Orthorhombic Cu2SiS3 from first principles

The starting structure is a calculated one from the Open Quantum Materials Database.

Method
We optimised the atoms and lattice with plane-wave r2SCAN in our DFT code, keeping the symmetry. For comparison we relaxed it with the hybrid HSE06 (our DFT code).

Computing times, on virtual CPUs of a shared AMD EPYC server
Method | k-points | One run
r2SCAN (our DFT code) | 11×11×11 | 2.2 min on 1 CPU
MS1 (VASP) | 11×11×11 | not given
MS2 (VASP) | 11×11×11 | not given
HISS (our DFT code) | 10×10×10 | 59 s on 12 CPUs
HSE06 (our DFT code) | 10×10×10 | 56 s on 12 CPUs
HSE06 (VASP) | 10×10×10 | not given
One run is the wall time to compute the 6-atom cell from scratch, at fixed geometry with those k-points, plus any analysis of its bands, orbitals and charges, which differs between methods. HSE06 (VASP) takes its exact exchange from every second k-point along each axis.

The formation energy's elemental references include the S8 molecule. For the thermal conductivity, force constants were fitted to randomly displaced supercells, with k-meshes of their own, for the phonons' Boltzmann equation with three-phonon, four-phonon and isotope scattering. The crystal is perfect, ordered and at its 0 K volume, and conduction and scattering by electrons are left out. With r2SCAN or PBEsol, half of about 90 measured crystals came within a fifth and nine in ten within a factor of 2, not counting the softest and most anharmonic, for which no value is given. A learned potential lacks long-range dipole forces, and is typically 10 to 25% from DFT.

Structure
data_Cu2SiS3
_symmetry_space_group_name_H-M 'Imm2'
_symmetry_Int_Tables_number 44
_cell_length_a 3.634
_cell_length_b 10.917
_cell_length_c 5.274
_cell_angle_alpha 90
_cell_angle_beta 90
_cell_angle_gamma 90
loop_
_atom_site_label
_atom_site_fract_x
_atom_site_fract_y
_atom_site_fract_z
Si1 0 0 0.0334
S1 0 0.5 0.277
S2 0 0.1629 0.2435
Cu1 0 0.3368 0.0014

Properties
Band gap (eV): r2SCAN gives 0.41, HSE06 gives 1.22
Formation energy (eV/atom): r2SCAN gives −0.559, HSE06 gives −0.570
Volume per atom (Å³): r2SCAN gives 17.44, HSE06 gives 17.81
Mean lattice thermal conductivity at 300 K (W/(m K)): r2SCAN gives 6.66

In r2SCAN the gap is nearly direct; the valence edge is mainly S p and Cu d. The hybrid HISS in our DFT code disagrees on the band gap, giving 1.69 eV. The machine-learned potential PET-OMat-S disagrees on the mean lattice thermal conductivity at 300 K, giving 4.13 W/(m K).

Experiment
A sample of this composition has been made, with a cell that fits Cc (quoted by Chen et al., 2017).

Stability
At 0 K, r2SCAN finds no imaginary vibration at the zone centre.